Relaxed structures: Bi2O2Se

The amount of Te in Bi2O2Se was varied, by putting it in place of one Se atom in cells of 65, 40 and 25 atoms. In each cell the atoms and the lattice relaxed.

Bi2O2Se (I4/mmm), relaxed in LDA (GPAW):
{"group": "I4/mmm", "cell": {"a": 3.836, "c": 12.007}, "sites": [["Bi", "4e", 0, 0, 0.3545], ["O", "4d", 0, 0.5, 0.25], ["Se", "2a", 0, 0, 0]]}

Bi2O2Se (I4/mmm), relaxed in r2SCAN+D3(BJ)+SOC (our DFT code):
{"group": "I4/mmm", "cell": {"a": 3.879, "c": 12.204}, "sites": [["Bi", "4e", 0, 0, 0.3536], ["O", "4d", 0, 0.5, 0.25], ["Se", "2a", 0, 0, 0]]}

Bi2O2Se (I4/mmm), relaxed in HISS+SOC (our DFT code):
{"group": "I4/mmm", "cell": {"a": 3.859, "c": 12.191}, "sites": [["Bi", "4e", 0, 0, 0.3523], ["O", "4d", 0, 0.5, 0.25], ["Se", "2a", 0, 0, 0]]}

Te substituting for Se in Bi2O2Se (I4/mmm), 7.69% Te, relaxed in HSE06 (our DFT code):
{"group": "I4/m", "cell": {"a": 14.004, "c": 12.284}, "sites": [["Bi", "4e", 0, 0, 0.3519], ["Bi", "16i", 0.0389, 0.1944, 0.1497], ["Bi", "16i", 0.0774, 0.3855, 0.3525], ["Bi", "16i", 0.1539, 0.7698, 0.3524], ["O", "4d", 0, 0.5, 0.25], ["O", "16i", 0.0385, 0.6915, 0.251], ["O", "16i", 0.0773, 0.884, 0.2508], ["O", "16i", 0.1544, 0.2699, 0.2512], ["Se", "8h", 0.0384, 0.192, 0.5], ["Se", "8h", 0.0763, 0.3843, 0], ["Se", "8h", 0.1541, 0.7685, 0], ["Te", "2a", 0, 0, 0]]}

Te substituting for Se in Bi2O2Se (I4/mmm), 7.69% Te, relaxed in PBEsol (our DFT code):
{"group": "I4/m", "cell": {"a": 13.997, "c": 12.188}, "sites": [["Bi", "4e", 0, 0, 0.3534], ["Bi", "16i", 0.039, 0.1945, 0.1479], ["Bi", "16i", 0.0773, 0.3854, 0.3543], ["Bi", "16i", 0.1539, 0.7696, 0.3542], ["O", "4d", 0, 0.5, 0.25], ["O", "16i", 0.0385, 0.6914, 0.2512], ["O", "16i", 0.0773, 0.8841, 0.2504], ["O", "16i", 0.1545, 0.27, 0.2512], ["Se", "8h", 0.0381, 0.1923, 0.5], ["Se", "8h", 0.0766, 0.3845, 0], ["Se", "8h", 0.1545, 0.7685, 0], ["Te", "2a", 0, 0, 0]]}

Te substituting for Se in Bi2O2Se (I4/mmm), 7.69% Te, relaxed in r2SCAN (our DFT code):
{"group": "I4/m", "cell": {"a": 14.068, "c": 12.324}, "sites": [["Bi", "4e", 0, 0, 0.352], ["Bi", "16i", 0.0389, 0.1944, 0.1497], ["Bi", "16i", 0.0774, 0.3854, 0.3526], ["Bi", "16i", 0.154, 0.7697, 0.3526], ["O", "4d", 0, 0.5, 0.25], ["O", "16i", 0.0385, 0.6916, 0.251], ["O", "16i", 0.0773, 0.8841, 0.2508], ["O", "16i", 0.1544, 0.2699, 0.2511], ["Se", "8h", 0.0382, 0.1923, 0.5], ["Se", "8h", 0.0763, 0.3843, 0], ["Se", "8h", 0.1546, 0.7681, 0], ["Te", "2a", 0, 0, 0]]}

Te substituting for Se in Bi2O2Se (I4/mmm), 7.69% Te, relaxed in r2SCAN+D3(BJ)+SOC (our DFT code):
{"group": "I4/m", "cell": {"a": 14.017, "c": 12.245}, "sites": [["Bi", "4e", 0, 0, 0.3532], ["Bi", "16i", 0.039, 0.1946, 0.1485], ["Bi", "16i", 0.0775, 0.3856, 0.3538], ["Bi", "16i", 0.1539, 0.7699, 0.3536], ["O", "4d", 0, 0.5, 0.25], ["O", "16i", 0.0385, 0.6914, 0.2511], ["O", "16i", 0.0773, 0.8839, 0.2508], ["O", "16i", 0.1545, 0.27, 0.2513], ["Se", "8h", 0.0383, 0.1921, 0.5], ["Se", "8h", 0.0762, 0.3842, 0], ["Se", "8h", 0.154, 0.7688, 0], ["Te", "2a", 0, 0, 0]]}

Te substituting for Se in Bi2O2Se (I4/mmm), 7.69% Te, relaxed in HISS+SOC (our DFT code):
{"group": "I4/m", "cell": {"a": 13.943, "c": 12.238}, "sites": [["Bi", "4e", 0, 0, 0.3519], ["Bi", "16i", 0.039, 0.1947, 0.1496], ["Bi", "16i", 0.0777, 0.3858, 0.3524], ["Bi", "16i", 0.1539, 0.7703, 0.3522], ["O", "4d", 0, 0.5, 0.25], ["O", "16i", 0.0385, 0.6913, 0.2508], ["O", "16i", 0.0773, 0.8838, 0.251], ["O", "16i", 0.1544, 0.2698, 0.2514], ["Se", "8h", 0.0386, 0.1919, 0.5], ["Se", "8h", 0.0759, 0.3839, 0], ["Se", "8h", 0.1538, 0.7688, 0], ["Te", "2a", 0, 0, 0]]}

Te substituting for Se in Bi2O2Se (I4/mmm), 12.5% Te, relaxed in HSE06 (our DFT code):
{"group": "P4/mmm", "cell": {"a": 7.776, "c": 12.312}, "sites": [["Bi", "2g", 0, 0, 0.3519], ["Bi", "2h", 0.5, 0.5, 0.3548], ["Bi", "4i", 0, 0.5, 0.3533], ["Bi", "8r", 0.2519, 0.2519, 0.1504], ["O", "8s", 0, 0.251, 0.2511], ["O", "8t", 0.2507, 0.5, 0.2527], ["Se", "1c", 0.5, 0.5, 0], ["Se", "2f", 0, 0.5, 0], ["Se", "4k", 0.2496, 0.2496, 0.5], ["Te", "1a", 0, 0, 0]]}

Te substituting for Se in Bi2O2Se (I4/mmm), 12.5% Te, relaxed in PBEsol (our DFT code):
{"group": "P4/mmm", "cell": {"a": 7.771, "c": 12.212}, "sites": [["Bi", "2g", 0, 0, 0.3536], ["Bi", "2h", 0.5, 0.5, 0.3567], ["Bi", "4i", 0, 0.5, 0.3551], ["Bi", "8r", 0.2521, 0.2521, 0.1485], ["O", "8s", 0, 0.251, 0.2509], ["O", "8t", 0.2507, 0.5, 0.2528], ["Se", "1c", 0.5, 0.5, 0], ["Se", "2f", 0, 0.5, 0], ["Se", "4k", 0.2495, 0.2495, 0.5], ["Te", "1a", 0, 0, 0]]}

Te substituting for Se in Bi2O2Se (I4/mmm), 12.5% Te, relaxed in r2SCAN (our DFT code):
{"group": "P4/mmm", "cell": {"a": 7.811, "c": 12.354}, "sites": [["Bi", "2g", 0, 0, 0.352], ["Bi", "2h", 0.5, 0.5, 0.3549], ["Bi", "4i", 0, 0.5, 0.3534], ["Bi", "8r", 0.252, 0.252, 0.1503], ["O", "8s", 0, 0.2509, 0.2512], ["O", "8t", 0.2506, 0.5, 0.2527], ["Se", "1c", 0.5, 0.5, 0], ["Se", "2f", 0, 0.5, 0], ["Se", "4k", 0.2498, 0.2498, 0.5], ["Te", "1a", 0, 0, 0]]}

Te substituting for Se in Bi2O2Se (I4/mmm), 12.5% Te, relaxed in r2SCAN+D3(BJ)+SOC (our DFT code):
{"group": "P4/mmm", "cell": {"a": 7.784, "c": 12.272}, "sites": [["Bi", "2g", 0, 0, 0.3531], ["Bi", "2h", 0.5, 0.5, 0.3561], ["Bi", "4i", 0, 0.5, 0.3545], ["Bi", "8r", 0.2521, 0.2521, 0.1491], ["O", "8s", 0, 0.251, 0.251], ["O", "8t", 0.2507, 0.5, 0.2528], ["Se", "1c", 0.5, 0.5, 0], ["Se", "2f", 0, 0.5, 0], ["Se", "4k", 0.2496, 0.2496, 0.5], ["Te", "1a", 0, 0, 0]]}

Te substituting for Se in Bi2O2Se (I4/mmm), 12.5% Te, relaxed in HISS+SOC (our DFT code):
{"group": "P4/mmm", "cell": {"a": 7.74, "c": 12.273}, "sites": [["Bi", "2g", 0, 0, 0.3519], ["Bi", "2h", 0.5, 0.5, 0.3549], ["Bi", "4i", 0, 0.5, 0.3533], ["Bi", "8r", 0.252, 0.252, 0.1505], ["O", "8s", 0, 0.251, 0.2512], ["O", "8t", 0.2507, 0.5, 0.2528], ["Se", "1c", 0.5, 0.5, 0], ["Se", "2f", 0, 0.5, 0], ["Se", "4k", 0.2497, 0.2497, 0.5], ["Te", "1a", 0, 0, 0]]}

Te substituting for Se in Bi2O2Se (I4/mmm), 20% Te, relaxed in HSE06 (our DFT code):
{"group": "I4/m", "cell": {"a": 8.715, "c": 12.348}, "sites": [["Bi", "4e", 0, 0, 0.3507], ["Bi", "16i", 0.1033, 0.3028, 0.1491], ["O", "4d", 0, 0.5, 0.25], ["O", "16i", 0.1001, 0.7997, 0.2494], ["Se", "8h", 0.0976, 0.2979, 0.5], ["Te", "2a", 0, 0, 0]]}

Te substituting for Se in Bi2O2Se (I4/mmm), 20% Te, relaxed in PBEsol (our DFT code):
{"group": "I4/m", "cell": {"a": 8.714, "c": 12.236}, "sites": [["Bi", "4e", 0, 0, 0.3523], ["Bi", "16i", 0.1031, 0.3029, 0.1472], ["O", "4d", 0, 0.5, 0.25], ["O", "16i", 0.0998, 0.7997, 0.2489], ["Se", "8h", 0.0976, 0.2978, 0.5], ["Te", "2a", 0, 0, 0]]}

Te substituting for Se in Bi2O2Se (I4/mmm), 20% Te, relaxed in r2SCAN (our DFT code):
{"group": "I4/m", "cell": {"a": 8.753, "c": 12.394}, "sites": [["Bi", "4e", 0, 0, 0.3509], ["Bi", "16i", 0.1032, 0.3028, 0.149], ["O", "4d", 0, 0.5, 0.25], ["O", "16i", 0.1, 0.7997, 0.2494], ["Se", "8h", 0.0975, 0.2982, 0.5], ["Te", "2a", 0, 0, 0]]}

Te substituting for Se in Bi2O2Se (I4/mmm), 20% Te, relaxed in LDA (GPAW):
{"group": "I4/m", "cell": {"a": 8.627, "c": 12.098}, "sites": [["Bi", "4e", 0, 0, 0.3525], ["Bi", "16i", 0.103, 0.3029, 0.1468], ["O", "4d", 0, 0.5, 0.25], ["O", "16i", 0.0998, 0.7998, 0.249], ["Se", "8h", 0.0984, 0.2981, 0.5], ["Te", "2a", 0, 0, 0]]}

Te substituting for Se in Bi2O2Se (I4/mmm), 20% Te, relaxed in r2SCAN+D3(BJ)+SOC (our DFT code):
{"group": "I4/m", "cell": {"a": 8.724, "c": 12.307}, "sites": [["Bi", "4e", 0, 0, 0.352], ["Bi", "16i", 0.1037, 0.3031, 0.1478], ["O", "4d", 0, 0.5, 0.25], ["O", "16i", 0.1001, 0.7997, 0.2493], ["Se", "8h", 0.0976, 0.2979, 0.5], ["Te", "2a", 0, 0, 0]]}

Te substituting for Se in Bi2O2Se (I4/mmm), 20% Te, relaxed in HISS+SOC (our DFT code):
{"group": "I4/m", "cell": {"a": 8.676, "c": 12.31}, "sites": [["Bi", "4e", 0, 0, 0.3509], ["Bi", "16i", 0.1042, 0.3031, 0.1491], ["O", "4d", 0, 0.5, 0.25], ["O", "16i", 0.1006, 0.7997, 0.2496], ["Se", "8h", 0.0976, 0.2973, 0.5], ["Te", "2a", 0, 0, 0]]}
